Relaxed structures: Y2FeCo3

Films of Y2FeCo3 with (10-10) faces were cut to different thicknesses. Each has the bulk's composition, and bare surfaces. Indices refer to the conventional cell of the ordered crystal (P63/mmc). The in-plane lattice was held at the bulk's, and all atoms relaxed.

The (10-10) surface of Y2FeCo3 (P63/mmc), 4.4 Å film, spin-polarized, relaxed in PBEsol:
12
Lattice="5.0922 0 0 0 7.9463 0 0 0 15.94" pbc="T T F"
Y 0 0.234 6.326
Y 0 3.74 6.326
Co 2.546 1.987 6.542
Co 1.131 5.96 7.657
Co 3.961 5.96 7.657
Fe 2.546 0 7.97
Fe 2.546 3.973 7.97
Co 1.131 1.987 8.283
Co 3.961 1.987 8.283
Co 2.546 5.96 9.398
Y 0 4.207 9.614
Y 0 7.713 9.614

The (10-10) surface of Y2FeCo3 (P63/mmc), 8.8 Å film, spin-polarized, relaxed in PBEsol:
24
Lattice="5.0922 0 0 0 7.9463 0 0 0 20.3501" pbc="T T F"
Y 0 0.259 6.348
Y 0 3.715 6.348
Co 2.546 1.987 6.733
Co 1.296 5.96 7.417
Co 3.796 5.96 7.417
Fe 2.546 3.998 7.915
Fe 2.546 7.922 7.915
Co 1.186 1.987 8.596
Co 3.906 1.987 8.596
Y 0 4.47 9.459
Co 2.546 5.96 9.532
Y 0 7.449 9.459
Co 0 1.987 10.818
Y 2.546 0.497 10.892
Y 2.546 3.476 10.892
Co 1.36 5.96 11.754
Co 3.732 5.96 11.754
Fe 0 0.025 12.435
Fe 0 3.949 12.435
Co 1.25 1.987 12.933
Co 3.842 1.987 12.933
Co 0 5.96 13.617
Y 2.546 4.232 14.002
Y 2.546 7.688 14.002

The (10-10) surface of Y2FeCo3 (P63/mmc), 13.2 Å film, spin-polarized, relaxed in PBEsol:
36
Lattice="5.0922 0 0 0 7.9463 0 0 0 24.7602" pbc="T T F"
Y 0 0.258 6.352
Y 0 3.715 6.352
Co 2.546 1.987 6.752
Co 1.304 5.96 7.417
Co 3.788 5.96 7.417
Fe 2.546 3.991 7.926
Fe 2.546 7.929 7.926
Co 1.188 1.987 8.627
Co 3.905 1.987 8.627
Y 0 4.454 9.449
Y 0 7.466 9.449
Co 2.546 5.96 9.561
Y 2.546 0.512 10.906
Co 0 1.987 10.911
Y 2.546 3.461 10.906
Co 1.261 5.96 11.664
Co 3.832 5.96 11.664
Fe 0 0 12.38
Fe 0 3.973 12.38
Co 1.261 1.987 13.096
Co 3.832 1.987 13.096
Co 0 5.96 13.849
Y 2.546 4.485 13.855
Y 2.546 7.434 13.855
Co 2.546 1.987 15.199
Y 0 0.481 15.311
Y 0 3.492 15.311
Co 1.188 5.96 16.133
Co 3.905 5.96 16.133
Fe 2.546 0.018 16.834
Fe 2.546 3.956 16.834
Co 1.304 1.987 17.343
Co 3.788 1.987 17.343
Co 2.546 5.96 18.008
Y 0 4.231 18.409
Y 0 7.688 18.409
